Crystal record: Y5Pd4Ga (P4/mmm)

The starting structure is a calculated one from the Alexandria database (agm006113579).

Our DFT code relaxed the cell in r2SCAN, with our DFT code's soft PAW datasets, plane waves to 500 eV, Gaussian smearing of 0.1 eV. That geometry also served for the hybrid HSE06 (our DFT code). A copy was also relaxed with PBEsol (our DFT code).

Computing times, on virtual CPUs of a shared AMD EPYC server
Method | k-points | One run
r2SCAN (our DFT code) | 9×9×2 | 61 s on 1 CPU
r2SCAN (VASP) | 9×9×2 | not given
PBEsol (our DFT code) | 9×9×2 | 37 s on 1 CPU
r2SCAN+SOC (our DFT code) | 9×9×2 | 69 s on 2 CPUs
HSE06 (our DFT code) | 9×9×2 | 86 s on 6 CPUs
One run is the wall time to compute the 10-atom cell from scratch, at fixed geometry with those k-points, plus any analysis of its bands, orbitals and charges, which differs between methods.

HSE06 tends to make a metal's bands too wide and its moments too large, so a GGA is often nearer to measurement. The density of states is a broadened average over interpolated bands, and can be 20% or more from the value at the Fermi level itself.

Property | Method and value
Formation energy (eV/atom) | r2SCAN gives −0.870, PBEsol gives −0.823
Volume per atom (Å³) | r2SCAN gives 21.70, PBEsol gives 21.01
Bulk modulus (GPa) | PBEsol gives 93
Density of states at E_F (states/eV per atom) | r2SCAN gives 0.55, HSE06 gives 0.47, PBEsol gives 0.60
Shear modulus (GPa) | PBEsol gives 35
Debye temperature from elasticity (K) | PBEsol gives 262

It has no band gap in r2SCAN. It has none in HSE06 either.

At 0 K, PBEsol finds no imaginary vibration at the zone centre.

The crystal is tetragonal (P4/mmm). Its primitive cell in JSON:
{"lattice_angstrom": [[3.5147, 0.0, 0.0], [0.0, 3.5147, 0.0], [0.0, 0.0, 17.567]], "species": ["Ga", "Y", "Y", "Y", "Y", "Y", "Pd", "Pd", "Pd", "Pd"], "fractional": [[0.5, 0.5, 0.5], [0.0, 0.0, 0.0], [0.0, 0.0, 0.1979], [0.0, 0.0, 0.8021], [0.0, 0.0, 0.3952], [0.0, 0.0, 0.6048], [0.5, 0.5, 0.0988], [0.5, 0.5, 0.9012], [0.5, 0.5, 0.2977], [0.5, 0.5, 0.7023]]}